Relaxed structures: BaSrSbCl

In BaSrSbCl, a fraction x of the Sb atoms was replaced by Bi. Every composition used one cell of 12 atoms with 3 of these sites, and the atoms and the lattice relaxed.

BaSrSbCl (R3m), relaxed in r2SCAN:
{"group": "R3m", "cell": {"a": 4.884, "c": 21.842}, "sites": [["Ba", "3a", 0, 0, 0.0102], ["Cl", "3a", 0, 0, 0.764], ["Sb", "3a", 0, 0, 0.2572], ["Sr", "3a", 0, 0, 0.5161]]}

BaSrSbCl (started in R3m), relaxed in HISS:
{"group": "Cm", "cell": {"a": 8.447, "b": 4.875, "c": 7.844, "beta": 111.06}, "sites": [["Ba", "2a", 0.4903, 0.5, 0.9713], ["Cl", "2a", 0.2366, 0, 0.7102], ["Sb", "2a", 0.2426, 0.5, 0.2276], ["Sr", "2a", 0.4829, 0, 0.4481]]}

Ba3Sr3BiSb2Cl3 (Cm), relaxed in PBEsol:
{"group": "Cm", "cell": {"a": 8.369, "b": 14.502, "c": 7.647, "beta": 111.39}, "sites": [["Ba", "2a", 0.0117, 0, 0.0387], ["Ba", "4b", 0.0121, 0.333, 0.0346], ["Bi", "2a", 0.2544, 0, 0.7665], ["Cl", "2a", 0.2568, 0.5, 0.2909], ["Cl", "4b", 0.267, 0.1698, 0.2918], ["Sb", "4b", 0.2591, 0.3339, 0.7753], ["Sr", "2a", 0.0214, 0.5, 0.5428], ["Sr", "4b", 0.011, 0.1707, 0.5431]]}

Ba3Sr3BiSb2Cl3 (Cm), relaxed in HSE06:
{"group": "Cm", "cell": {"a": 8.483, "b": 14.711, "c": 7.916, "beta": 110.87}, "sites": [["Ba", "2a", 0.0111, 0, 0.0302], ["Ba", "4b", 0.0083, 0.3342, 0.027], ["Bi", "2a", 0.2518, 0, 0.7605], ["Cl", "2a", 0.2448, 0.5, 0.2881], ["Cl", "4b", 0.271, 0.1737, 0.2902], ["Sb", "4b", 0.2607, 0.3341, 0.7786], ["Sr", "2a", 0.0289, 0.5, 0.5528], ["Sr", "4b", 0.013, 0.173, 0.5527]]}

Ba3Sr3BiSb2Cl3 (Cm), relaxed in HISS:
{"group": "Cm", "cell": {"a": 8.494, "b": 14.729, "c": 7.849, "beta": 111.1}, "sites": [["Ba", "2a", 0.013, 0, 0.0326], ["Ba", "4b", 0.0087, 0.3344, 0.0286], ["Bi", "2a", 0.251, 0, 0.7583], ["Cl", "2a", 0.2413, 0.5, 0.287], ["Cl", "4b", 0.2714, 0.1742, 0.289], ["Sb", "4b", 0.2612, 0.3342, 0.7793], ["Sr", "2a", 0.0296, 0.5, 0.5524], ["Sr", "4b", 0.0126, 0.1735, 0.5522]]}

Ba3Sr3Bi2SbCl3 (Cm), relaxed in PBEsol:
{"group": "Cm", "cell": {"a": 8.411, "b": 14.587, "c": 7.632, "beta": 111.51}, "sites": [["Ba", "2a", 0.1554, 0.5, 0.9663], ["Ba", "4b", 0.1535, 0.1669, 0.9598], ["Bi", "4b", 0.4116, 0.3325, 0.2321], ["Cl", "2a", 0.3932, 0.5, 0.7082], ["Cl", "4b", 0.409, 0.1618, 0.7097], ["Sb", "2a", 0.404, 0, 0.2187], ["Sr", "2a", 0.1611, 0, 0.4588], ["Sr", "4b", 0.1478, 0.3386, 0.4582]]}

Ba3Sr3Bi2SbCl3 (Cm), relaxed in HSE06:
{"group": "Cm", "cell": {"a": 8.524, "b": 14.811, "c": 7.903, "beta": 110.92}, "sites": [["Ba", "2a", 0.1617, 0.5, 0.9752], ["Ba", "4b", 0.1549, 0.1691, 0.969], ["Bi", "4b", 0.4133, 0.3322, 0.2369], ["Cl", "2a", 0.3796, 0.5, 0.7066], ["Cl", "4b", 0.4191, 0.1567, 0.7114], ["Sb", "2a", 0.3988, 0, 0.2094], ["Sr", "2a", 0.1623, 0, 0.4498], ["Sr", "4b", 0.14, 0.3422, 0.448]]}

Ba3Sr3Bi2SbCl3 (Cm), relaxed in HISS:
{"group": "Cm", "cell": {"a": 8.558, "b": 14.858, "c": 7.83, "beta": 111.31}, "sites": [["Ba", "2a", 0.1696, 0.5, 0.0232], ["Ba", "4b", 0.1817, 0.1708, 0.0332], ["Bi", "4b", 0.4183, 0.1681, 0.7587], ["Cl", "2a", 0.4611, 0, 0.2948], ["Cl", "4b", 0.4076, 0.3457, 0.2877], ["Sb", "2a", 0.4391, 0.5, 0.7979], ["Sr", "2a", 0.1668, 0, 0.5485], ["Sr", "4b", 0.1955, 0.3445, 0.5524]]}

BaSrBiCl (Cm), relaxed in r2SCAN:
{"group": "Cm", "cell": {"a": 8.57, "b": 4.95, "c": 7.792, "beta": 111.49}, "sites": [["Ba", "2a", 0.0119, 0, 0.0359], ["Bi", "2a", 0.2573, 0, 0.7719], ["Cl", "2a", 0.2634, 0.5, 0.2904], ["Sr", "2a", 0.015, 0.5, 0.5446]]}

BaSrBiCl (started in Cm), relaxed in PBEsol:
{"group": "R3m", "cell": {"a": 4.878, "c": 21.243}, "sites": [["Ba", "3a", 0, 0, 0.9865], ["Bi", "3a", 0, 0, 0.7425], ["Cl", "3a", 0, 0, 0.2364], ["Sr", "3a", 0, 0, 0.4869]]}

BaSrBiCl (Cm), relaxed in HSE06:
{"group": "Cm", "cell": {"a": 8.545, "b": 4.936, "c": 7.916, "beta": 111.06}, "sites": [["Ba", "2a", 0.0106, 0, 0.0316], ["Bi", "2a", 0.2578, 0, 0.7729], ["Cl", "2a", 0.2624, 0.5, 0.2888], ["Sr", "2a", 0.0168, 0.5, 0.5495]]}

BaSrBiCl (Cm), relaxed in HISS:
{"group": "Cm", "cell": {"a": 8.553, "b": 4.939, "c": 7.844, "beta": 111.31}, "sites": [["Ba", "2a", 0.0112, 0, 0.0335], ["Bi", "2a", 0.2576, 0, 0.7726], ["Cl", "2a", 0.2625, 0.5, 0.288], ["Sr", "2a", 0.0163, 0.5, 0.5487]]}
